Computed properties of LaOs2Zn2C (P4/mmm)

This crystal was modelled from LaRu2Zn2C (P4/mmm) by replacing Ru by Os.

How was it computed?
r2SCAN: meta-GGA DFT (our DFT code), gave the structure
HSE06: hybrid DFT (our DFT code), relaxed for itself
PBEsol: plane-wave DFT (our DFT code), relaxed for itself
PET-OMat-S: machine-learned potential, relaxed for itself

Computing times, on virtual CPUs of a shared AMD EPYC server
Method | k-points | One run
r2SCAN (our DFT code) | 10×10×7 | 53 s on 1 CPU
PBEsol (our DFT code) | 10×10×7 | 30 s on 1 CPU
r2SCAN+rVV10 (our DFT code) | 10×10×7 | 32 s on 1 CPU
mBEEF (VASP) | 10×10×7 | not given
HSE06 (our DFT code) | 8×8×6 | 94 s on 4 CPUs
HSE12 (our DFT code) | 8×8×6 | 51 s on 4 CPUs
PET-OMat-S | n/a | under 1 s on 1 CPU
One run is the wall time to compute the 6-atom cell from scratch, at fixed geometry with those k-points, plus any analysis of its bands, orbitals and charges, which differs between methods.

The formation energy's elemental references include diamond-cubic C. HSE06 tends to make a metal's bands too wide and its moments too large, so a GGA is often nearer to measurement. The density of states is a broadened average over interpolated bands, and can be 20% or more from the value at the Fermi level itself.

What does the calculation predict?
Property | r2SCAN | HSE06 | PBEsol | PET-OMat-S
Formation energy (eV/atom) | −0.221 | −0.189 | −0.159 | −0.174
Volume per atom (Å³) | 15.92 | 15.90 | 15.60 | 16.23
Bulk modulus (GPa) | 175 | 174 | 182 | 159
Density of states at E_F (states/eV per atom) | 0.53 | 0.42 | 0.54 | n/a
Shear modulus (GPa) | 100 | 100 | 103 | 91
Debye temperature from elasticity (K) | 388 | 388 | 392 | 370
Highest phonon at Γ (cm⁻¹) | n/a | 522 | 558 | 517

It has no band gap in r2SCAN. It has none in HSE06 or HSE12 either.

What is known of its stability?
At 0 K, PBEsol finds no imaginary vibration at the zone centre, though PET-OMat-S finds it unstable, with imaginary vibration in a supercell of 48 atoms (down to 58i cm⁻¹).

Where are the atoms?
The crystal is tetragonal (P4/mmm). Its primitive cell in extended XYZ format, in Å:
6
Lattice="4.1059 0 0 0 4.1059 0 0 0 5.6676" pbc="T T T"
C 0 0 2.834
Zn 2.053 2.053 1.237
Zn 2.053 2.053 4.43
Os 0 2.053 2.834
Os 2.053 0 2.834
La 0 0 0